Relaxed structures from a DFT study of interstitial As in MoS2 (P63/mmc)

They can include metastable forms and reference structures, such as a clean host or a free molecule. Learned potentials proposed many of the starting structures, and made any amorphous part.

A periodic cell (AsMo18S36, charge -3), relaxed in r2SCAN+rVV10:
55
Lattice="9.5196 0 0 4.7598 8.2442 0 0 0 12.4361" pbc="T T T"
S 1.594 0.923 1.709
S 4.761 0.944 1.687
S 7.936 0.914 1.701
S 9.522 3.649 1.685
S 3.195 3.665 1.695
S 6.333 3.66 1.699
S 4.755 6.434 1.69
S 7.921 6.423 1.68
S 11.119 6.425 1.687
Mo 7.925 4.573 3.229
Mo 11.111 4.569 3.227
Mo 9.512 7.349 3.221
Mo 3.174 1.839 3.293
Mo 6.337 1.847 3.296
Mo 9.52 1.829 3.276
Mo 4.768 4.565 3.305
Mo 6.341 7.332 3.271
Mo 12.696 7.332 3.273
S 1.588 0.916 4.83
S 4.758 0.914 4.818
S 7.931 0.923 4.825
S 3.163 3.674 4.817
S 6.368 3.674 4.819
S 9.522 3.688 4.794
S 4.762 6.414 4.826
S 7.955 6.407 4.782
S 11.078 6.404 4.785
S 3.2 1.84 7.644
S 6.324 1.837 7.647
S 9.517 1.831 7.604
S 4.757 4.556 7.636
S 7.912 4.571 7.612
S 11.116 4.571 7.612
S 6.347 7.321 7.605
S 9.521 7.329 7.612
S 12.692 7.327 7.599
Mo 9.511 3.68 9.127
Mo 7.941 6.398 9.134
Mo 11.107 6.405 9.136
Mo 1.583 0.912 9.156
Mo 4.767 0.894 9.207
Mo 7.938 0.911 9.158
Mo 3.168 3.676 9.202
Mo 6.354 3.671 9.201
Mo 4.758 6.414 9.154
S 3.16 1.819 10.742
S 6.358 1.821 10.748
S 9.523 1.818 10.73
S 4.756 4.594 10.745
S 7.945 4.585 10.731
S 11.085 4.581 10.735
S 6.343 7.329 10.728
S 9.519 7.3 10.743
S 12.688 7.323 10.725
As 14.275 8.24 12.434

A periodic cell (AsMo18S36, charge -1), relaxed in r2SCAN+rVV10:
55
Lattice="9.5196 0 0 4.7598 8.2442 0 0 0 12.4361" pbc="T T T"
S 9.52 3.677 1.344
S 1.619 0.894 1.39
S 4.755 0.902 1.439
S 7.899 0.887 1.389
S 3.206 3.641 1.409
S 6.316 3.635 1.408
S 4.761 6.388 1.427
S 7.936 6.436 1.396
S 11.099 6.433 1.395
Mo 9.515 1.804 2.874
Mo 7.898 4.597 2.897
Mo 11.135 4.593 2.899
Mo 3.168 1.82 2.98
Mo 6.343 1.814 2.978
Mo 4.761 4.558 2.982
Mo 6.351 7.313 2.956
Mo 9.516 7.314 2.984
Mo 12.686 7.307 2.956
S 9.519 3.713 4.292
S 1.556 0.902 4.48
S 4.758 0.903 4.547
S 7.959 0.896 4.477
S 3.155 3.664 4.529
S 6.37 3.657 4.529
S 4.761 6.404 4.529
S 7.922 6.393 4.519
S 11.114 6.391 4.521
S 9.516 2.597 6.255
S 4.759 4.555 7.946
S 3.156 1.797 7.965
S 6.356 1.79 7.963
S 7.97 4.556 8.015
S 11.066 4.558 8.017
S 6.364 7.302 7.973
S 9.512 7.292 7.976
S 12.675 7.31 7.97
As 9.522 1.77 8.138
Mo 4.758 0.906 9.514
Mo 3.177 3.644 9.514
Mo 6.347 3.637 9.512
Mo 4.76 6.39 9.505
Mo 7.92 6.382 9.545
Mo 11.117 6.389 9.541
Mo 1.67 0.84 9.601
Mo 7.857 0.845 9.601
Mo 9.521 3.717 9.655
S 4.761 4.558 11.048
S 3.216 1.834 11.094
S 6.299 1.827 11.094
S 9.519 1.78 11.104
S 7.867 4.574 11.119
S 11.168 4.583 11.12
S 6.335 7.252 11.103
S 9.516 7.313 11.067
S 12.702 7.256 11.103

A periodic cell (AsMo18S36, charge +1, atomic moments summing to 1.5 μB), relaxed in r2SCAN+rVV10:
55
Lattice="9.5196 0 0 4.7598 8.2442 0 0 0 12.4361" pbc="T T T"
S 6.337 3.66 1.641
S 9.518 3.662 1.649
S 7.929 6.414 1.646
S 11.1 6.412 1.644
S 4.755 0.928 1.658
S 7.933 0.934 1.672
S 1.629 0.951 1.71
S 3.179 3.658 1.655
S 4.766 6.423 1.659
Mo 3.197 1.849 3.25
Mo 6.329 1.847 3.223
Mo 9.525 1.842 3.233
Mo 4.761 4.564 3.214
Mo 7.921 4.575 3.195
Mo 11.102 4.576 3.199
Mo 6.358 7.333 3.225
Mo 9.512 7.325 3.199
Mo 12.679 7.327 3.21
S 1.597 0.923 4.785
S 4.772 0.904 4.778
S 7.925 0.92 4.765
S 3.173 3.687 4.777
S 6.339 3.668 4.766
S 9.514 3.681 4.76
S 4.758 6.411 4.756
S 7.939 6.403 4.758
S 11.095 6.407 4.753
S 12.682 7.322 7.644
S 3.184 1.837 7.676
S 6.34 1.841 7.672
S 9.521 1.833 7.673
S 4.765 4.564 7.669
S 7.94 4.577 7.663
S 11.106 4.557 7.652
S 6.353 7.325 7.665
S 9.507 7.341 7.651
Mo 1.6 0.917 9.22
Mo 4.767 0.919 9.231
Mo 7.921 0.911 9.205
Mo 3.177 3.668 9.231
Mo 6.358 3.669 9.235
Mo 9.518 3.679 9.215
Mo 4.755 6.402 9.197
Mo 7.95 6.398 9.206
Mo 11.082 6.395 9.179
S 12.649 7.293 10.718
S 3.179 1.833 10.785
S 6.35 1.83 10.784
S 9.513 1.822 10.77
S 4.761 4.582 10.78
S 7.942 4.584 10.788
S 11.1 4.586 10.775
S 6.347 7.31 10.757
S 9.524 7.316 10.771
As 14.276 8.242 12.434

A periodic cell (AsMo18S36, charge +3), relaxed in r2SCAN+rVV10:
55
Lattice="9.5196 0 0 4.7598 8.2442 0 0 0 12.4361" pbc="T T T"
S 1.584 0.921 1.641
S 4.763 0.919 1.615
S 7.936 0.923 1.637
S 3.175 3.673 1.616
S 6.349 3.673 1.607
S 9.522 3.681 1.621
S 4.761 6.412 1.635
S 7.941 6.413 1.621
S 11.102 6.413 1.623
Mo 3.19 1.845 3.159
Mo 6.325 1.848 3.159
Mo 9.516 1.85 3.184
Mo 4.76 4.559 3.167
Mo 7.926 4.58 3.173
Mo 11.107 4.579 3.175
Mo 6.356 7.321 3.184
Mo 9.516 7.331 3.174
Mo 12.678 7.322 3.185
S 1.603 0.93 4.72
S 4.763 0.931 4.725
S 7.92 0.929 4.722
S 3.186 3.663 4.731
S 6.34 3.663 4.73
S 9.521 3.677 4.732
S 4.761 6.402 4.725
S 7.939 6.414 4.732
S 11.104 6.415 4.734
S 3.176 1.831 7.695
S 6.34 1.831 7.697
S 9.517 1.842 7.704
S 4.758 4.568 7.697
S 7.94 4.581 7.699
S 11.092 4.58 7.699
S 6.359 7.315 7.707
S 9.516 7.313 7.704
S 12.675 7.314 7.711
Mo 1.601 0.922 9.244
Mo 7.923 0.924 9.246
Mo 4.764 6.394 9.246
Mo 4.764 0.914 9.255
Mo 3.172 3.665 9.255
Mo 6.353 3.665 9.256
Mo 9.519 3.684 9.263
Mo 7.953 6.397 9.27
Mo 11.087 6.398 9.271
S 3.177 1.832 10.806
S 6.338 1.833 10.809
S 9.52 1.829 10.795
S 4.758 4.563 10.808
S 7.929 4.57 10.822
S 11.103 4.569 10.814
S 6.345 7.325 10.791
S 9.516 7.325 10.815
S 12.694 7.325 10.787
As 14.271 8.237 12.435

A periodic cell (AsMo18S36, charge -2, atomic moments summing to 0.8 μB), relaxed in r2SCAN+rVV10:
55
Lattice="9.5196 0 0 4.7598 8.2442 0 0 0 12.4361" pbc="T T T"
S 1.609 0.935 1.725
S 4.758 0.941 1.685
S 7.941 0.916 1.695
S 3.189 3.661 1.691
S 6.33 3.657 1.69
S 9.52 3.652 1.681
S 4.759 6.432 1.689
S 7.922 6.422 1.676
S 11.11 6.42 1.679
Mo 7.922 4.573 3.222
Mo 11.106 4.57 3.226
Mo 9.509 7.342 3.223
Mo 3.181 1.843 3.297
Mo 6.337 1.841 3.283
Mo 9.531 1.833 3.272
Mo 4.761 4.567 3.286
Mo 6.351 7.341 3.265
Mo 12.689 7.33 3.256
S 1.593 0.919 4.832
S 4.764 0.907 4.816
S 7.934 0.92 4.811
S 3.162 3.682 4.815
S 6.355 3.668 4.806
S 9.518 3.687 4.79
S 4.762 6.417 4.809
S 7.95 6.404 4.782
S 11.08 6.404 4.781
S 3.198 1.84 7.648
S 6.329 1.84 7.647
S 9.517 1.827 7.621
S 4.761 4.557 7.639
S 7.924 4.576 7.624
S 11.117 4.562 7.614
S 6.344 7.324 7.619
S 9.514 7.337 7.614
S 12.686 7.325 7.597
Mo 9.518 3.677 9.144
Mo 7.943 6.404 9.147
Mo 11.098 6.401 9.132
Mo 1.59 0.914 9.173
Mo 4.77 0.902 9.206
Mo 7.928 0.903 9.164
Mo 3.173 3.674 9.203
Mo 6.357 3.671 9.208
Mo 4.747 6.412 9.158
S 9.519 1.816 10.737
S 4.759 4.592 10.749
S 7.949 4.588 10.739
S 11.091 4.584 10.739
S 6.339 7.327 10.735
S 9.522 7.303 10.744
S 12.671 7.309 10.706
S 3.169 1.824 10.75
S 6.357 1.822 10.753
As 4.757 8.241 12.434

A periodic cell (AsMo18S36, atomic moments summing to 0.7 μB), relaxed in r2SCAN+rVV10:
55
Lattice="9.5196 0 0 4.7598 8.2442 0 0 0 12.4361" pbc="T T T"
S 4.758 0.934 1.666
S 7.942 0.927 1.667
S 1.63 0.951 1.718
S 3.184 3.658 1.663
S 6.33 3.657 1.651
S 9.516 3.659 1.656
S 4.766 6.434 1.658
S 7.927 6.415 1.652
S 11.097 6.41 1.651
Mo 6.334 1.847 3.243
Mo 9.527 1.838 3.239
Mo 4.763 4.566 3.234
Mo 7.917 4.572 3.199
Mo 11.101 4.572 3.205
Mo 6.356 7.338 3.231
Mo 9.509 7.329 3.204
Mo 12.68 7.327 3.213
Mo 3.197 1.851 3.266
S 1.597 0.923 4.797
S 4.773 0.9 4.791
S 7.929 0.916 4.773
S 3.169 3.69 4.788
S 6.34 3.667 4.776
S 9.512 3.682 4.766
S 4.758 6.415 4.765
S 7.94 6.401 4.761
S 11.088 6.404 4.758
S 11.11 4.554 7.641
S 9.505 7.344 7.638
S 12.682 7.322 7.632
S 3.191 1.841 7.671
S 6.339 1.843 7.668
S 9.521 1.829 7.665
S 4.767 4.562 7.663
S 7.939 4.577 7.653
S 6.349 7.328 7.657
Mo 1.599 0.917 9.217
Mo 4.77 0.915 9.225
Mo 7.923 0.906 9.199
Mo 3.178 3.673 9.225
Mo 6.362 3.672 9.23
Mo 9.516 3.678 9.195
Mo 4.752 6.406 9.191
Mo 7.945 6.397 9.187
Mo 11.081 6.393 9.163
S 12.649 7.293 10.712
S 3.181 1.834 10.778
S 6.351 1.829 10.778
S 9.513 1.811 10.772
S 4.763 4.585 10.773
S 7.949 4.588 10.779
S 11.095 4.586 10.766
S 6.338 7.318 10.762
S 9.521 7.31 10.763
As 4.758 8.243 12.434

A periodic cell (AsMo18S36, atomic moments summing to 2.3 μB), relaxed in r2SCAN+rVV10:
55
Lattice="9.5196 0 0 4.7598 8.2442 0 0 0 12.4361" pbc="T T T"
S 1.611 0.934 1.711
S 4.762 0.935 1.679
S 7.914 0.931 1.708
S 3.188 3.666 1.681
S 6.338 3.664 1.679
S 9.521 3.662 1.664
S 4.759 6.394 1.706
S 7.928 6.42 1.664
S 11.112 6.42 1.666
Mo 9.519 1.841 3.248
Mo 7.93 4.58 3.215
Mo 11.105 4.579 3.215
Mo 6.35 7.327 3.247
Mo 9.515 7.332 3.214
Mo 12.683 7.325 3.248
Mo 3.187 1.844 3.265
Mo 6.33 1.848 3.266
Mo 4.762 4.561 3.27
S 1.591 0.921 4.798
S 4.761 0.909 4.8
S 7.931 0.923 4.796
S 3.163 3.676 4.801
S 6.361 3.675 4.801
S 9.521 3.683 4.776
S 4.761 6.414 4.797
S 7.946 6.41 4.774
S 11.091 6.408 4.775
S 9.517 1.83 7.632
S 7.918 4.569 7.628
S 11.116 4.568 7.628
S 6.348 7.322 7.633
S 9.518 7.336 7.63
S 12.688 7.323 7.631
S 3.188 1.836 7.655
S 6.333 1.834 7.655
S 4.758 4.561 7.654
Mo 1.596 0.919 9.181
Mo 4.764 0.912 9.215
Mo 7.929 0.917 9.182
Mo 3.174 3.665 9.215
Mo 6.349 3.664 9.214
Mo 9.517 3.683 9.159
Mo 4.76 6.404 9.181
Mo 7.949 6.396 9.164
Mo 11.092 6.4 9.164
S 9.52 1.85 10.723
S 11.091 4.579 10.749
S 6.365 7.313 10.722
S 12.668 7.31 10.719
S 3.167 1.824 10.763
S 6.351 1.824 10.766
S 4.758 4.582 10.765
S 7.941 4.58 10.751
S 9.517 7.309 10.75
As -0.001 0 12.433

A periodic cell (AsMo18S36, charge +2, atomic moments summing to 0.7 μB), relaxed in r2SCAN+rVV10:
55
Lattice="9.5196 0 0 4.7598 8.2442 0 0 0 12.4361" pbc="T T T"
S 4.751 0.921 1.645
S 3.171 3.661 1.645
S 6.341 3.665 1.63
S 9.517 3.664 1.647
S 7.927 6.415 1.643
S 11.101 6.412 1.639
S 1.619 0.945 1.71
S 7.948 0.931 1.671
S 4.771 6.426 1.658
Mo 3.196 1.848 3.23
Mo 6.328 1.842 3.192
Mo 9.526 1.846 3.235
Mo 4.757 4.564 3.194
Mo 7.921 4.576 3.193
Mo 11.102 4.579 3.195
Mo 6.358 7.332 3.227
Mo 9.513 7.325 3.194
Mo 12.678 7.325 3.209
S 1.602 0.926 4.782
S 4.773 0.914 4.762
S 7.919 0.922 4.756
S 3.179 3.682 4.766
S 6.334 3.662 4.751
S 9.514 3.682 4.76
S 4.756 6.404 4.752
S 7.939 6.404 4.758
S 11.098 6.41 4.751
S 12.677 7.319 7.648
S 3.181 1.834 7.678
S 6.34 1.84 7.672
S 9.523 1.84 7.677
S 4.765 4.562 7.67
S 7.945 4.582 7.678
S 11.1 4.562 7.663
S 6.36 7.322 7.673
S 9.505 7.331 7.667
Mo 1.6 0.92 9.221
Mo 4.766 0.919 9.235
Mo 7.921 0.913 9.202
Mo 3.177 3.666 9.234
Mo 6.358 3.668 9.237
Mo 9.522 3.68 9.236
Mo 4.753 6.398 9.194
Mo 7.951 6.402 9.237
Mo 11.082 6.396 9.199
S 12.659 7.299 10.719
S 3.178 1.832 10.79
S 6.352 1.829 10.786
S 9.508 1.818 10.772
S 4.762 4.58 10.783
S 7.938 4.579 10.8
S 11.108 4.583 10.785
S 6.331 7.313 10.759
S 9.528 7.323 10.784
As 14.277 8.242 12.434

A periodic cell (AsMo18S36, charge -3), relaxed in r2SCAN+rVV10:
55
Lattice="9.5196 0 0 4.7598 8.2442 0 0 0 12.4361" pbc="T T T"
As 11.137 6.349 1.496
S 1.623 0.867 1.749
S 6.378 3.573 1.706
S 9.578 3.59 1.741
S 4.783 6.343 1.7
S 7.972 6.346 1.702
S 4.749 0.884 1.779
S 8.011 0.882 1.775
S 3.185 3.581 1.751
Mo 6.379 1.766 3.299
Mo 9.56 1.768 3.339
Mo 4.793 4.497 3.259
Mo 7.957 4.499 3.253
Mo 11.143 4.48 3.346
Mo 6.371 7.254 3.26
Mo 9.535 7.266 3.278
Mo 12.723 7.269 3.274
Mo 3.188 1.77 3.353
S 6.381 3.611 4.822
S 4.801 6.329 4.809
S 7.944 6.325 4.808
S 11.138 6.355 4.805
S 1.613 0.817 4.863
S 4.803 0.847 4.854
S 7.955 0.846 4.855
S 3.235 3.611 4.861
S 9.523 3.609 4.854
S 6.346 1.809 7.648
S 4.73 4.561 7.643
S 7.946 4.554 7.641
S 6.341 7.337 7.643
S 9.524 7.317 7.64
S 3.157 1.827 7.686
S 9.538 1.828 7.685
S 11.102 4.553 7.676
S 12.684 7.318 7.652
Mo 1.591 0.901 9.244
Mo 4.766 0.899 9.207
Mo 7.933 0.905 9.214
Mo 3.173 3.661 9.238
Mo 6.334 3.665 9.151
Mo 9.52 3.659 9.237
Mo 4.768 6.394 9.165
Mo 7.925 6.396 9.158
Mo 11.103 6.404 9.206
S 9.487 7.295 10.739
S 3.185 1.814 10.793
S 6.343 1.828 10.762
S 9.51 1.818 10.791
S 4.769 4.578 10.763
S 7.904 4.574 10.753
S 11.101 4.577 10.784
S 6.344 7.295 10.764
S 12.705 7.304 10.752
S 6.33 0.025 12.429

A periodic cell (AsMo38S76, charge -1), relaxed in r2SCAN+rVV10:
115
Lattice="-11.1062 -8.2442 0 1.5866 -13.7404 0 -3.1732 -5.4962 12.4361" pbc="T T T"
S -7.889 -21.104 1.524
S -9.528 -18.284 1.455
S -0.051 -12.861 1.525
S -6.285 -18.321 1.561
S -4.753 -15.56 1.647
S -1.616 -15.597 1.63
S -7.912 -15.488 1.572
S -9.516 -12.795 1.64
S -3.209 -12.831 1.637
S -11.109 -10.105 1.598
S -7.902 -10.095 1.632
S -1.655 -10.076 1.561
S -6.317 -7.337 1.63
S -3.191 -7.314 1.646
S -0.031 -7.248 1.567
S -1.604 -4.563 1.647
S -6.338 -12.803 1.661
S -4.774 -10.075 1.657
S -4.746 -4.585 1.656
Mo -9.523 -20.164 2.99
Mo -7.902 -17.366 3.027
Mo -0.04 -9.122 3.028
Mo -6.35 -20.149 3.123
Mo -0.008 -14.664 3.127
Mo -1.587 -11.904 3.127
Mo -9.515 -9.168 3.127
Mo -4.757 -17.402 3.184
Mo -3.172 -14.652 3.202
Mo -9.524 -14.645 3.155
Mo -6.344 -14.641 3.192
Mo -11.112 -11.906 3.192
Mo -7.933 -11.903 3.211
Mo -4.759 -11.898 3.218
Mo -6.35 -9.154 3.207
Mo -3.18 -9.154 3.186
Mo -4.764 -6.407 3.212
Mo -1.595 -6.396 3.186
Mo -3.178 -3.661 3.214
S -9.523 -18.26 4.406
S -7.973 -21.055 4.611
S 0.037 -12.812 4.613
S -6.4 -18.313 4.678
S -11.102 -15.603 4.687
S -7.945 -15.603 4.689
S -1.566 -15.547 4.746
S -9.529 -12.839 4.748
S -3.135 -12.806 4.744
S -7.959 -10.054 4.747
S -1.54 -10.068 4.681
S -11.107 -10.05 4.712
S -6.388 -7.307 4.743
S -3.19 -18.313 4.769
S -4.765 -15.572 4.755
S -6.347 -12.825 4.774
S -4.753 -10.06 4.768
S -3.167 -7.33 4.757
S -1.582 -4.578 4.763
S -9.521 -19.405 6.374
S -1.587 -17.406 7.937
S -7.941 -11.913 7.947
S -4.75 -11.912 7.943
S -4.768 -6.427 7.941
S -11.102 -22.872 8.03
S -6.385 -20.164 8.039
S -4.798 -17.422 7.967
S -12.668 -14.679 7.959
S -9.519 -14.688 7.999
S -6.367 -14.681 7.96
S -3.166 -14.653 7.961
S -11.098 -11.898 7.964
S -1.547 -11.916 8.039
S -6.358 -9.157 7.961
S -3.138 -9.18 7.97
S -9.521 -9.131 8.031
S -11.05 -17.424 8.101
S -7.988 -17.423 8.1
As -9.519 -20.185 8.267
Mo -3.173 -18.331 9.492
Mo -4.76 -15.575 9.506
Mo -1.591 -15.598 9.526
Mo -12.696 -12.833 9.499
Mo -9.516 -12.833 9.518
Mo -6.345 -12.83 9.495
Mo -3.188 -12.82 9.531
Mo -7.928 -10.102 9.531
Mo -4.762 -10.079 9.502
Mo -6.333 -7.328 9.532
Mo -3.172 -7.33 9.502
Mo -9.517 -23.837 9.559
Mo -12.697 -18.318 9.587
Mo -6.341 -18.32 9.585
Mo -11.118 -15.562 9.581
Mo -7.918 -15.562 9.581
Mo -11.201 -21.132 9.701
Mo -7.837 -21.133 9.702
Mo -9.519 -18.237 9.775
S -11.127 -23.007 11.149
S -4.721 -17.393 11.072
S -1.596 -17.433 11.053
S -3.186 -14.666 11.063
S -12.727 -14.636 11.077
S -9.517 -14.631 11.109
S -6.313 -14.629 11.078
S -11.111 -11.945 11.071
S -7.919 -11.934 11.065
S -4.784 -11.903 11.058
S -6.331 -9.175 11.068
S -3.211 -9.145 11.077
S -4.74 -6.41 11.057
S -7.905 -23.006 11.155
S -9.517 -20.192 11.217
S -12.784 -20.136 11.162
S -6.253 -20.138 11.165
S -11.187 -17.345 11.207
S -7.849 -17.345 11.205

A periodic cell (AsMo38S76, charge +1, atomic moments summing to 1.5 μB), relaxed in r2SCAN+rVV10:
115
Lattice="-11.1062 -8.2442 0 1.5866 -13.7404 0 -3.1732 -5.4962 12.4361" pbc="T T T"
As -0.001 -0.001 0
S -9.507 -18.326 1.618
S -6.328 -18.319 1.614
S -7.923 -15.581 1.581
S -4.747 -15.561 1.581
S -1.571 -15.551 1.599
S -9.514 -12.827 1.58
S -6.351 -12.814 1.579
S -3.171 -12.804 1.598
S -7.932 -10.054 1.609
S -4.764 -10.065 1.59
S -1.588 -10.073 1.602
S -11.086 -10.044 1.639
S -6.34 -7.31 1.614
S -3.172 -7.326 1.579
S 0.006 -7.339 1.579
S -4.748 -4.57 1.588
S -1.579 -4.58 1.58
S -7.885 -21.021 1.682
S -0.002 -12.779 1.66
Mo -4.743 -17.385 3.148
Mo -9.512 -14.657 3.131
Mo -6.341 -14.649 3.132
Mo -3.169 -14.642 3.146
Mo -11.098 -11.929 3.15
Mo -7.934 -11.903 3.142
Mo -4.768 -11.902 3.143
Mo -3.173 -9.148 3.146
Mo -4.74 -6.402 3.149
Mo -1.581 -6.411 3.131
Mo -3.158 -3.654 3.141
Mo -9.506 -20.125 3.217
Mo -6.298 -20.119 3.22
Mo -7.92 -17.395 3.158
Mo -0.007 -14.636 3.187
Mo -1.615 -11.878 3.198
Mo -6.338 -9.151 3.158
Mo 0.003 -9.156 3.153
Mo -9.49 -9.14 3.202
S -9.512 -18.282 4.732
S -6.319 -18.274 4.732
S -3.154 -18.306 4.697
S -11.101 -15.562 4.691
S -7.924 -15.556 4.693
S -4.755 -15.553 4.695
S -1.597 -15.572 4.712
S -9.515 -12.836 4.697
S -6.351 -12.825 4.692
S -3.201 -12.82 4.718
S -0.015 -12.804 4.748
S -11.102 -10.089 4.718
S -7.909 -10.086 4.722
S -4.754 -10.076 4.701
S -1.596 -10.045 4.722
S -6.3 -7.327 4.732
S -3.158 -7.32 4.697
S -1.581 -4.588 4.696
S -7.904 -21.048 4.763
S -11.112 -22.893 7.741
S -9.535 -20.161 7.739
S -6.393 -20.154 7.704
S -11.097 -17.436 7.714
S -7.939 -17.405 7.735
S -4.783 -17.395 7.714
S -1.591 -17.392 7.718
S -12.678 -14.676 7.689
S -9.492 -14.661 7.719
S -6.342 -14.656 7.744
S -3.178 -14.645 7.739
S -11.096 -11.909 7.725
S -7.937 -11.927 7.741
S -4.769 -11.925 7.743
S -1.592 -11.919 7.745
S -9.539 -9.175 7.739
S -6.373 -9.207 7.704
S -3.181 -9.199 7.704
S -4.789 -6.433 7.673
Mo -3.203 -18.341 9.235
Mo -11.077 -15.603 9.238
Mo -12.686 -12.845 9.249
Mo -6.395 -7.362 9.216
Mo -3.187 -7.356 9.219
Mo -9.534 -23.827 9.295
Mo -11.112 -21.07 9.305
Mo -7.952 -21.078 9.287
Mo -12.696 -18.325 9.283
Mo -9.52 -18.333 9.29
Mo -6.355 -18.33 9.278
Mo -7.925 -15.579 9.293
Mo -4.758 -15.578 9.294
Mo -1.595 -15.552 9.286
Mo -9.524 -12.839 9.291
Mo -6.351 -12.832 9.304
Mo -3.181 -12.824 9.305
Mo -7.95 -10.096 9.288
Mo -4.773 -10.086 9.278
S -7.945 -22.911 10.848
S -6.352 -20.171 10.822
S -11.105 -17.408 10.835
S -7.929 -17.416 10.846
S -4.76 -17.427 10.827
S -1.606 -17.436 10.797
S -12.691 -14.702 10.776
S -9.522 -14.676 10.838
S -11.122 -11.93 10.838
S -6.365 -9.162 10.822
S -3.186 -9.155 10.818
S -4.808 -6.46 10.754
S -11.114 -22.901 10.856
S -9.521 -20.155 10.857
S -12.699 -20.142 10.857
S -6.342 -14.666 10.858
S -3.179 -14.654 10.857
S -7.946 -11.92 10.855
S -4.77 -11.9 10.855

A periodic cell (AsMo38S76, charge +3), relaxed in r2SCAN+rVV10:
115
Lattice="-11.1062 -8.2442 0 1.5866 -13.7404 0 -3.1732 -5.4962 12.4361" pbc="T T T"
As -0.003 -0.002 0
S -7.922 -21.06 1.61
S -9.517 -18.313 1.587
S -6.329 -18.303 1.582
S -7.927 -15.579 1.578
S -4.755 -15.559 1.579
S -1.592 -15.569 1.588
S -9.517 -12.843 1.583
S -6.359 -12.821 1.578
S -3.195 -12.812 1.582
S -0.011 -12.815 1.61
S -11.107 -10.086 1.612
S -7.931 -10.077 1.588
S -4.772 -10.067 1.577
S -1.602 -10.062 1.581
S -6.331 -7.318 1.582
S -3.174 -7.325 1.575
S 0 -7.338 1.577
S -4.749 -4.57 1.578
S -1.59 -4.595 1.582
Mo -6.313 -20.129 3.143
Mo -7.926 -17.406 3.14
Mo -4.749 -17.391 3.134
Mo -9.517 -14.668 3.133
Mo -6.347 -14.653 3.134
Mo -3.174 -14.644 3.14
Mo -11.106 -11.947 3.143
Mo -7.941 -11.909 3.14
Mo -4.775 -11.901 3.133
Mo -1.623 -11.885 3.142
Mo -6.351 -9.151 3.14
Mo -3.182 -9.152 3.132
Mo -0.004 -9.163 3.139
Mo -4.751 -6.405 3.133
Mo -1.589 -6.419 3.132
Mo -3.167 -3.661 3.14
Mo -9.52 -20.133 3.161
Mo -0.015 -14.661 3.162
Mo -9.507 -9.166 3.162
S -7.915 -21.054 4.699
S -9.518 -18.309 4.704
S -6.328 -18.308 4.698
S -3.167 -18.314 4.692
S -11.107 -15.577 4.691
S -7.928 -15.574 4.692
S -4.759 -15.562 4.692
S -1.596 -15.571 4.705
S -9.521 -12.843 4.699
S -6.353 -12.824 4.692
S -3.191 -12.809 4.698
S -0.02 -12.809 4.698
S -11.108 -10.095 4.699
S -7.927 -10.079 4.705
S -4.766 -10.069 4.692
S -1.602 -10.066 4.697
S -6.334 -7.315 4.698
S -3.174 -7.325 4.692
S -1.586 -4.595 4.699
S -11.108 -22.885 7.737
S -9.52 -20.155 7.744
S -6.36 -20.165 7.738
S -11.091 -17.415 7.738
S -7.927 -17.411 7.744
S -4.767 -17.401 7.73
S -1.586 -17.385 7.736
S -12.674 -14.671 7.737
S -9.502 -14.672 7.738
S -6.341 -14.656 7.743
S -3.173 -14.637 7.737
S -11.097 -11.909 7.731
S -7.934 -11.918 7.744
S -4.766 -11.906 7.744
S -1.587 -11.903 7.745
S -9.526 -9.166 7.744
S -6.365 -9.172 7.738
S -3.176 -9.172 7.732
S -4.779 -6.426 7.737
Mo -9.527 -23.819 9.296
Mo -11.105 -21.061 9.303
Mo -7.942 -21.075 9.303
Mo -12.69 -18.317 9.297
Mo -9.511 -18.329 9.303
Mo -6.343 -18.329 9.296
Mo -3.187 -18.314 9.274
Mo -11.071 -15.595 9.293
Mo -7.918 -15.579 9.302
Mo -4.753 -15.571 9.295
Mo -1.587 -15.534 9.292
Mo -12.679 -12.819 9.274
Mo -9.52 -12.836 9.296
Mo -6.347 -12.827 9.302
Mo -3.177 -12.812 9.303
Mo -7.944 -10.089 9.302
Mo -4.767 -10.074 9.296
Mo -6.381 -7.352 9.293
Mo -3.174 -7.347 9.275
S -4.762 -17.403 10.847
S -1.586 -17.393 10.823
S -12.682 -14.665 10.825
S -11.102 -11.911 10.847
S -3.176 -9.167 10.849
S -4.771 -6.42 10.825
S -11.104 -22.885 10.853
S -7.945 -22.91 10.858
S -9.52 -20.155 10.861
S -6.363 -20.162 10.854
S -12.693 -20.143 10.858
S -11.092 -17.419 10.854
S -7.921 -17.414 10.858
S -9.498 -14.668 10.854
S -6.334 -14.659 10.857
S -3.177 -14.637 10.853
S -7.939 -11.922 10.857
S -4.766 -11.901 10.858
S -6.365 -9.177 10.854
